Computed properties of NbCo2Pt (P4/mmm)

This crystal was modelled from NbCo2Ni (P4/mmm; itself made from NbCo3 by substitution) by replacing Ni by Pt.

How was it computed?
The geometry is from r2SCAN (VASP, 450 eV cutoff) under symmetry constraints. Values from PBEsol (VASP) and the machine-learned potential SevenNet-0 follow a separate relaxation.

Computing times, on virtual CPUs of a shared Intel Xeon server
Method | k-points | One run
r2SCAN (VASP) | 11×11×11 | not given
r2SCAN (GPAW) | 11×11×11 | 5.2 min on 8 CPUs
PBEsol (VASP) | 11×11×11 | not given
r2SCAN+rVV10 (VASP) | 11×11×11 | not given
SevenNet-0 | n/a | under 1 s on 1 CPU
One run is the wall time to compute the 4-atom cell from scratch, at fixed geometry with those k-points, plus any analysis of its bands, orbitals and charges, which differs between methods.

r2SCAN tends to overstate a metal's moments. The density of states is a broadened average over interpolated bands, and can be 20% or more from the value at the Fermi level itself. Bulk NbCo2Pt was computed with parallel spins. At its relaxed geometry under PBEsol, the lower of two antiparallel starts ends within 15 meV per magnetic atom, so the true order is left open. That test may not hold for r2SCAN, which finds much larger moments.

Where are the atoms?
The crystal is tetragonal (P4/mmm). Its primitive cell in extended XYZ format, in Å:
4
Lattice="3.8096 0 0 0 3.8096 0 0 0 3.6316" pbc="T T T"
Co 0 1.905 1.816
Co 1.905 0 1.816
Pt 1.905 1.905 0
Nb 0 0 0

What does the calculation predict?
Formation energy (eV/atom): r2SCAN gives −0.309, PBEsol gives −0.403, SevenNet-0 gives −0.331
Spin moment per atom (μB): r2SCAN gives 0.23, PBEsol gives 0.18
Volume per atom (Å³): r2SCAN gives 13.18, PBEsol gives 12.85, SevenNet-0 gives 13.61
Bulk modulus (GPa): PBEsol gives 267, SevenNet-0 gives 196
Density of states at E_F (states/eV per atom): r2SCAN gives 0.32, PBEsol gives 0.54
Shear modulus (GPa): PBEsol gives 148, SevenNet-0 gives 52

It has no band gap in r2SCAN, and the states at the Fermi level are mainly Co d.

What is known of its stability?
At 0 K, PBEsol finds no imaginary vibration at the zone centre.